Relaxed structures: TaW3GeSi7

One point defect at a time was put into TaW3GeSi7: Si vacancy (site 6 of 7); W vacancy (site 1 of 3); W vacancy (site 2 of 3). The perfect cell has 36 atoms. Its lattice was held, and the atoms relaxed.

TaW3GeSi7 (Cm), relaxed in PBE:
{"group": "Cm", "cell": {"a": 8.633, "b": 3.252, "c": 12.644, "beta": 107.02}, "sites": [["Ge", "2a", 0.2522, 0.5, 0.4192], ["Si", "2a", 0.0025, 0, 0.6681], ["Si", "2a", 0.2464, 0.5, 0.0793], ["Si", "2a", 0.2502, 0, 0.9154], ["Si", "2a", 0.2517, 0, 0.5887], ["Si", "2a", 0.4972, 0, 0.1619], ["Si", "2a", 0.4983, 0.5, 0.3336], ["Si", "2a", 0.4992, 0, 0.8333], ["Ta", "2a", 0.2485, 0, 0.2467], ["W", "2a", 0.0049, 0.5, 0.5062], ["W", "2a", 0.2511, 0.5, 0.7515], ["W", "2a", 0.4978, 0.5, 0.9959]]}

A neutral Si vacancy (site 6 of 7) in TaW3GeSi7 (Cm), 36-atom cell, relaxed in PBE:
35
Lattice="4.3164 -4.8774 -0.0144 -4.3164 -4.8774 0.0144 3.6615 0 -12.1021" pbc="T T T"
W -0.641 -4.877 -12.066
W 3.641 -6.551 -12.011
W 3.641 -3.204 -12.011
Si 5.467 -4.877 -11.151
Si 1.197 -6.496 -11.078
Si 1.197 -3.259 -11.078
Si 3.044 -8.126 -10.099
Si 3.052 -4.877 -10.09
Si 3.044 -1.629 -10.099
W 4.9 -6.498 -9.092
W 0.57 -4.877 -9.086
W 4.9 -3.257 -9.092
Si 2.427 -6.512 -8.099
Si 6.74 -4.877 -8.106
Si 2.427 -3.243 -8.099
Si -0.019 -6.503 -7.118
Si 4.302 -4.877 -7.134
Si -0.019 -3.251 -7.118
W 1.814 -8.125 -6.119
W 1.82 -4.877 -6.142
W 1.814 -1.63 -6.119
Ge 3.683 -6.51 -5.083
Ge 3.683 -3.245 -5.083
Ge -0.62 -4.877 -5.039
Si 1.239 -6.479 -4.045
Si 1.239 -3.276 -4.045
Si 1.217 0 -4.021
Ta -1.232 -6.501 -2.977
Ta 3.093 -4.877 -3.006
Ta -1.232 -3.254 -2.977
Si 0.618 -8.07 -1.937
Si 0.618 -1.685 -1.937
Si 2.451 -6.502 -0.963
Si 2.451 -3.253 -0.963
Si -1.742 -4.877 -0.949

A neutral W vacancy (site 1 of 3) in TaW3GeSi7 (Cm), 36-atom cell, relaxed in PBE:
35
Lattice="4.3164 -4.8774 -0.0144 -4.3164 -4.8774 0.0144 3.6615 0 -12.1021" pbc="T T T"
W 3.67 -6.48 -12.049
W 3.67 -3.275 -12.049
Si 1.119 -6.427 -11.122
Si 5.503 -4.877 -11.074
Si 1.119 -3.327 -11.122
Si 3.049 -8.161 -10.161
Si 3.049 -1.593 -10.161
Si 3.055 -4.877 -10.072
W 4.911 -6.496 -9.101
W 0.571 -4.877 -9.09
W 4.911 -3.259 -9.101
Si 2.426 -6.521 -8.118
Si 6.739 -4.877 -8.104
Si 2.426 -3.234 -8.118
Si -0.022 -6.508 -7.123
Si 4.299 -4.877 -7.135
Si -0.022 -3.247 -7.123
W 1.818 -8.126 -6.117
W 1.813 -4.877 -6.139
W 1.818 -1.629 -6.117
Ge 3.678 -6.504 -5.074
Ge -0.635 -4.877 -5.065
Ge 3.678 -3.251 -5.074
Si 1.235 -6.522 -4.002
Si -3.073 -4.877 -4.04
Si 1.235 -3.233 -4.002
Ta -1.249 -6.496 -2.969
Ta 3.083 -4.877 -3.002
Ta -1.249 -3.258 -2.969
Si 0.613 -4.877 -1.97
Si 0.635 -8.163 -1.893
Si 0.635 -1.592 -1.893
Si -1.848 -4.877 -0.958
Si 2.539 -6.437 -0.917
Si 2.539 -3.317 -0.917

A neutral W vacancy (site 2 of 3) in TaW3GeSi7 (Cm), 36-atom cell, relaxed in PBE:
35
Lattice="4.3164 -4.8774 -0.0144 -4.3164 -4.8774 0.0144 3.6615 0 -12.1021" pbc="T T T"
W 3.656 -6.497 -12.053
W 3.656 -3.258 -12.053
W -0.64 -4.877 -12.033
Si 5.507 -4.877 -11.097
Si 1.202 -6.473 -11
Si 1.202 -3.282 -11
Si 3.053 -4.877 -10.086
Si 3.124 -8.191 -10.044
Si 3.124 -1.564 -10.044
W 4.903 -6.483 -9.099
W 4.903 -3.271 -9.099
Si 2.366 -6.451 -8.119
Si 6.74 -4.877 -8.092
Si 2.366 -3.303 -8.119
Si -0.027 -6.452 -7.209
Si -0.027 -3.303 -7.209
Si 4.297 -4.877 -7.12
W 1.82 -8.136 -6.125
W 1.797 -4.877 -6.134
W 1.82 -1.618 -6.125
Ge 3.674 -6.524 -5.116
Ge -0.648 -4.877 -5.066
Ge 3.674 -3.231 -5.116
Si 1.232 -6.508 -4.043
Si -3.081 -4.877 -4.023
Si 1.232 -3.247 -4.043
Ta -1.241 -6.504 -2.977
Ta 3.074 -4.877 -2.994
Ta -1.241 -3.25 -2.977
Si 0.621 -8.126 -1.953
Si 0.615 -4.877 -1.954
Si 0.621 -1.628 -1.953
Si 2.478 -6.523 -0.934
Si -1.834 -4.877 -0.946
Si 2.478 -3.232 -0.934
